Computed properties of Sc3Pd2Mg3Si (P-62m)

This crystal was built from Sc3Pd2Al3Si (P-62m) by replacing Al by Mg.

PBEsol: plane-wave DFT (our DFT code), gave the structure
HSE06: hybrid DFT (our DFT code), relaxed for itself
PET-OMAD-S: machine-learned potential, relaxed for itself

Computing times, on virtual CPUs of a shared AMD EPYC server
Method | k-points | One run
PBEsol (our DFT code) | 5×5×8 | 25 s on 1 CPU
r2SCAN (our DFT code) | 5×5×8 | 60 s on 1 CPU
TM (VASP) | 5×5×8 | not given
HSE06 (our DFT code) | 5×5×8 | 56 s on 6 CPUs
PET-OMAD-S | n/a | under 1 s on 1 CPU
One run is the wall time to compute the 9-atom cell from scratch, at fixed geometry with those k-points, plus any analysis of its bands, orbitals and charges, which differs between methods.

PBEsol: This metal's shear constants change too much with the k-mesh or smearing to give. The resistivity is only the part that phonons cause in a perfect, ordered crystal, by the Boltzmann equation with harmonic phonons and no thermal expansion. In tests, half of 74 compounds measured 1.1 to 2 times r2SCAN's value, or 1.2 to 2.1 times PBEsol's, in part from their defects. A quarter measured more, carbides often several times as much, and a few about a third less than was computed. The mean over directions is the inverse of the mean conductivity, and is near a polycrystal's value. HSE06 tends to make a metal's bands too wide and its moments too large, so a GGA is often nearer to measurement.

Property | PBEsol | HSE06 | PET-OMAD-S
Formation energy (eV/atom) | −0.518 | −0.595 | −0.523
Volume per atom (Å³) | 18.77 | 19.29 | 18.87
Resistivity from phonons at 300 K (mean over directions), in μΩ cm | 44.1 | n/a | n/a
Bulk modulus (GPa) | 76 | 82 | 80

It has no band gap in PBEsol. It has none in HSE06 either.

At 0 K, PBEsol finds no imaginary vibration in a supercell of 144 atoms.

The crystal is hexagonal (P-62m). Its primitive cell in extended XYZ format, in Å:
9
Lattice="7.3608 0 0 -3.6804 6.3747 0 0 0 3.5996" pbc="T T T"
Mg -0.963 1.669 1.8
Mg 1.927 0 1.8
Mg 2.717 4.706 1.8
Si 0 0 0
Sc -2.207 3.822 0
Sc 4.413 0 0
Sc 1.474 2.553 0
Pd 3.68 2.125 1.8
Pd 0 4.25 1.8